Relaxed structures: MgSO4

Biaxial strain was applied to MgSO4 in the (001) plane. Positive strain is tensile. The atoms and the rest of the lattice relaxed, so that the only stress is the imposed one.

MgSO4 (Cmcm), -0.5% biaxial strain in the (001) plane, relaxed in r2SCAN (VASP):
{"group": "Cmcm", "cell": {"a": 5.146, "b": 7.836, "c": 6.45}, "sites": [["Mg", "4a", 0, 0, 0], ["O", "8f", 0, 0.2499, 0.5623], ["O", "8g", 0.2355, 0.4634, 0.75], ["S", "4c", 0, 0.3517, 0.75]]}

MgSO4 (Cmcm), -0.5% biaxial strain in the (001) plane, relaxed in PBEsol (VASP):
{"group": "Cmcm", "cell": {"a": 5.146, "b": 7.87, "c": 6.505}, "sites": [["Mg", "4a", 0, 0, 0], ["O", "8f", 0, 0.2496, 0.0623], ["O", "8g", 0.2368, 0.4633, 0.25], ["S", "4c", 0, 0.3512, 0.25]]}

MgSO4 (Cmcm), -1% biaxial strain in the (001) plane, relaxed in r2SCAN (VASP):
{"group": "Cmcm", "cell": {"a": 5.12, "b": 7.796, "c": 6.475}, "sites": [["Mg", "4a", 0, 0, 0], ["O", "8f", 0, 0.2506, 0.5628], ["O", "8g", 0.2365, 0.4646, 0.75], ["S", "4c", 0, 0.3525, 0.75]]}

MgSO4 (Cmcm), -1% biaxial strain in the (001) plane, relaxed in PBEsol (VASP):
{"group": "Cmcm", "cell": {"a": 5.12, "b": 7.831, "c": 6.532}, "sites": [["Mg", "4a", 0, 0, 0], ["O", "8f", 0, 0.2503, 0.5628], ["O", "8g", 0.2379, 0.4645, 0.75], ["S", "4c", 0, 0.352, 0.75]]}

MgSO4 (Cmcm), -1.5% biaxial strain in the (001) plane, relaxed in r2SCAN (VASP):
{"group": "Cmcm", "cell": {"a": 5.094, "b": 7.757, "c": 6.502}, "sites": [["Mg", "4a", 0, 0, 0], ["O", "8f", 0, 0.2512, 0.5633], ["O", "8g", 0.2376, 0.4658, 0.75], ["S", "4c", 0, 0.3532, 0.75]]}

MgSO4 (Cmcm), -1.5% biaxial strain in the (001) plane, relaxed in PBEsol (VASP):
{"group": "Cmcm", "cell": {"a": 5.094, "b": 7.791, "c": 6.559}, "sites": [["Mg", "4a", 0, 0, 0], ["O", "8f", 0, 0.251, 0.0633], ["O", "8g", 0.2389, 0.4657, 0.25], ["S", "4c", 0, 0.3527, 0.25]]}

MgSO4 (Cmcm), -1.5% biaxial strain in the (001) plane, other dimensions held, relaxed in r2SCAN (VASP):
{"group": "Cmcm", "cell": {"a": 5.094, "b": 7.757, "c": 6.425}, "sites": [["Mg", "4a", 0, 0, 0], ["O", "8f", 0, 0.2518, 0.5613], ["O", "8g", 0.2371, 0.4666, 0.75], ["S", "4c", 0, 0.3538, 0.75]]}

MgSO4 (Cmcm), -1.5% biaxial strain in the (001) plane, other dimensions held, relaxed in PBEsol (VASP):
{"group": "Cmcm", "cell": {"a": 5.094, "b": 7.791, "c": 6.48}, "sites": [["Mg", "4a", 0, 0, 0], ["O", "8f", 0, 0.2516, 0.0612], ["O", "8g", 0.2385, 0.4665, 0.25], ["S", "4c", 0, 0.3533, 0.25]]}
